Relaxed structures: Ge3Si3N8

Biaxial strain was applied to Ge3Si3N8 in the (10-10) plane. Positive strain is tensile. Indices refer to the conventional cell of the ordered crystal (R3). On the cubic axes of the simpler crystal in which Si and Ge aren't told apart, (10-10) is of the type {211}. The atoms and the rest of the lattice relaxed, so that the only stress is the imposed one.

Ge3Si3N8 (R3), -0.8% biaxial strain in the (10-10) plane, relaxed in PBEsol (Quantum ESPRESSO):
14
Lattice="0.0007 -1.886 5.4387 -4.6514 -1.9129 -2.7294 4.6507 -1.9129 -2.7282" pbc="T T T"
Ge 0.56 -3.346 -3.739
N -2.054 -3.865 -1.588
N 2.054 -1.127 -1.484
Si -1.143 -2.38 -1.369
N -2.289 -1.124 -1.065
N 2.367 -3.859 -1.034
Si 1.742 -2.378 -0.331
N 0 -5.38 -0.015
N -0.002 -2.528 -0.003
Ge -3.468 -3.325 1.353
Si -0.586 -2.373 1.677
Ge 2.887 -3.324 2.352
N 0.241 -1.121 2.536
N -0.31 -3.854 2.578

Ge3Si3N8 (R3), -1.6% biaxial strain in the (10-10) plane, relaxed in PBEsol (Quantum ESPRESSO):
14
Lattice="0.0016 -1.8496 5.4636 -4.6143 -1.9081 -2.7533 4.6128 -1.9081 -2.7507" pbc="T T T"
Ge 0.551 -3.333 -3.783
N -2.041 -3.84 -1.613
N 2.047 -1.118 -1.492
Si -1.126 -2.366 -1.387
N 2.344 -3.826 -1.063
N -2.268 -1.113 -1.083
Si 1.733 -2.361 -0.335
N 0 -5.343 -0.032
N -0.004 -2.513 -0.008
Ge -3.449 -3.289 1.346
Si -0.58 -2.349 1.674
Ge 2.854 -3.288 2.362
N 0.234 -1.105 2.548
N -0.296 -3.816 2.583

Ge3Si3N8 (R3), -2.4% biaxial strain in the (10-10) plane, relaxed in PBEsol (Quantum ESPRESSO):
14
Lattice="0.0026 -1.8123 5.4889 -4.5773 -1.9037 -2.7779 4.5748 -1.9037 -2.7736" pbc="T T T"
Ge 0.542 -3.322 -3.828
N -2.029 -3.814 -1.637
N 2.041 -1.109 -1.498
Si -1.11 -2.352 -1.405
N 2.322 -3.793 -1.094
N -2.247 -1.102 -1.104
Si 1.725 -2.343 -0.339
N 0 -5.308 -0.05
N -0.006 -2.5 -0.012
Ge -3.43 -3.253 1.338
Si -0.573 -2.324 1.67
Ge 2.82 -3.251 2.374
N -0.281 -3.778 2.588
N 0.226 -1.089 2.56

Ge3Si3N8 (R3), -2.4% biaxial strain in the (10-10) plane, other dimensions held, relaxed in PBEsol (Quantum ESPRESSO):
14
Lattice="0 -1.8732 5.4139 -4.5761 -1.8732 -2.707 4.5761 -1.8732 -2.707" pbc="T T T"
Ge 0.549 -3.287 -3.71
N -2.039 -3.788 -1.554
N 2.047 -1.092 -1.454
Si -1.114 -2.334 -1.353
N -2.253 -1.088 -1.089
N 2.328 -3.783 -1.048
Si 1.718 -2.335 -0.319
N -0.004 -5.327 0.006
N -0.001 -2.515 0.007
Ge -3.422 -3.272 1.359
Si -0.576 -2.349 1.671
Ge 2.829 -3.269 2.353
N 0.217 -1.106 2.54
N -0.279 -3.794 2.591
